W4Si3C (Fmm2)

This crystal was derived from WC (P-6m2) by replacing 75% of the C by Si in an ordered pattern.

Method
Structure relaxed by r2SCAN in our DFT code. Also run on that structure: RPA@r2SCAN (VASP). Relaxed separately: PBEsol (our DFT code).

Computing times, on virtual CPUs of a shared AMD EPYC server
Method | k-points | One run
r2SCAN (our DFT code) | 10×10×10 | 2.5 min on 1 CPU
PBEsol (our DFT code) | 10×10×10 | 97 s on 1 CPU
OFR2 (VASP) | 10×10×10 | not given
RPA@r2SCAN (VASP) | n/a | not given
One run is the wall time to compute the 8-atom cell from scratch, at fixed geometry with those k-points, plus any analysis of its bands, orbitals and charges, which differs between methods. The RPA's time for a cell covers about twenty starts of its program, on the primitive cell and several k-meshes, which count as one run.

The formation energy's elemental references include diamond-cubic C. The RPA's numerical error is about 5 meV per atom in a crystal with a clear gap and 15 in one without, or at times three times that, so it doesn't resolve smaller differences. The density of states is a broadened average over interpolated bands, and can be 20% or more from the value at the Fermi level itself.

Structure
The crystal is orthorhombic (Fmm2). Its primitive cell in POSCAR format:
W4Si3C
1.0
-3.0762 0 -3.3264
3.0762 0 -3.3264
0 -5.4059 3.3264
Si C W
3 1 4
Direct
0.5888 0.5888 0.6776
0.6102 0.0593 0.1695
0.0593 0.6102 0.1695
0.0833 0.0833 0.6667
0.0179 0.0179 0.9806
0.0056 0.5056 0.5111
0.5056 0.0056 0.5111
0.4627 0.4627 0.9806

Properties
Property | Method and value
Formation energy (eV/atom) | r2SCAN gives 0.187, PBEsol gives 0.097, RPA@r2SCAN gives 0.211
Volume per atom (Å³) | r2SCAN gives 13.83, PBEsol gives 13.63
Bulk modulus (GPa) | PBEsol gives 247
Density of states within 0.4 eV of E_F (states/eV per atom) | r2SCAN gives 0.33, PBEsol gives 0.35
Shear modulus (GPa) | PBEsol gives 109
Debye temperature from elasticity (K) | PBEsol gives 409

It has no band gap in r2SCAN, and the states at the Fermi level are mainly W d.

Stability
At 0 K, r2SCAN finds no imaginary vibration at the zone centre. In r2SCAN it is unstable against its elements. In RPA@r2SCAN (VASP), at the r2SCAN geometry, this crystal's energy of mixing from WC and WSi in the P-6m2 structure is 280.4 meV/atom. Between two structures, the frozen 4f shell of W can add up to 5 meV per atom for each 1% by which their volumes differ.